Relaxed structures: Cu2HgI4

Films of Cu2HgI4 with (101) faces were cut to different thicknesses. Each has the bulk's composition, and bare surfaces. The in-plane lattice was held at the bulk's, and all atoms relaxed.

Cu2HgI4 (I-42m), relaxed in PBE (VASP):
{"group": "I-42m", "cell": {"a": 6.156, "c": 12.912}, "sites": [["Cu", "4d", 0, 0.5, 0.25], ["Hg", "2b", 0, 0, 0.5], ["I", "8i", 0.2353, 0.2353, 0.8647]]}

The (101) surface of Cu2HgI4 (I-42m), 5.6 Å film, relaxed in PBE (VASP):
7
Lattice="6.156 0 0 -3.078 7.1517 0 0 0 17.4455" pbc="T T F"
I 4.801 2.237 6.498
I -1.51 6.247 7.818
Cu -0.323 3.993 7.993
Hg 3.299 1.325 8.723
Cu 2.755 5.808 9.452
I 1.568 3.554 9.628
I 4.801 0.413 10.948

The (101) surface of Cu2HgI4 (I-42m), 11.1 Å film, relaxed in PBE (VASP):
14
Lattice="6.156 0 0 -3.078 7.1517 0 0 0 23.0026" pbc="T T F"
I 4.834 2.165 6.472
Cu -0.38 3.99 7.949
I -1.648 6.195 7.956
Hg 3.184 1.273 8.588
I 1.563 3.542 9.516
Cu 3.12 5.589 10.118
I 4.718 0.435 10.921
I -1.438 4.863 12.082
Cu 0.042 6.862 12.885
I 1.563 1.757 13.486
Hg 3.184 4.026 14.415
I 1.43 6.256 15.046
Cu -0.38 1.309 15.054
I -1.322 3.133 16.531

The (101) surface of Cu2HgI4 (I-42m), 16.7 Å film, relaxed in PBE (VASP):
21
Lattice="6.156 0 0 -3.078 7.1517 0 0 0 28.5597" pbc="T T F"
I 4.828 2.191 6.48
Cu -0.388 4.009 7.971
I -1.657 6.213 7.96
Hg 3.182 1.287 8.594
I 1.556 3.55 9.535
Cu 3.115 5.601 10.12
I 4.699 0.441 10.929
I -1.424 4.851 12.066
Cu 0.016 6.891 12.893
I 1.462 1.693 13.563
Hg 3.083 3.974 14.28
I 1.462 6.255 14.997
Cu 0.016 1.057 15.667
I 4.732 3.097 16.494
I 1.621 0.355 17.63
Cu 3.115 2.347 18.439
I 1.556 4.398 19.025
Hg 3.182 6.661 19.966
I 4.498 1.735 20.6
Cu -0.388 3.939 20.589
I -1.328 5.757 22.079
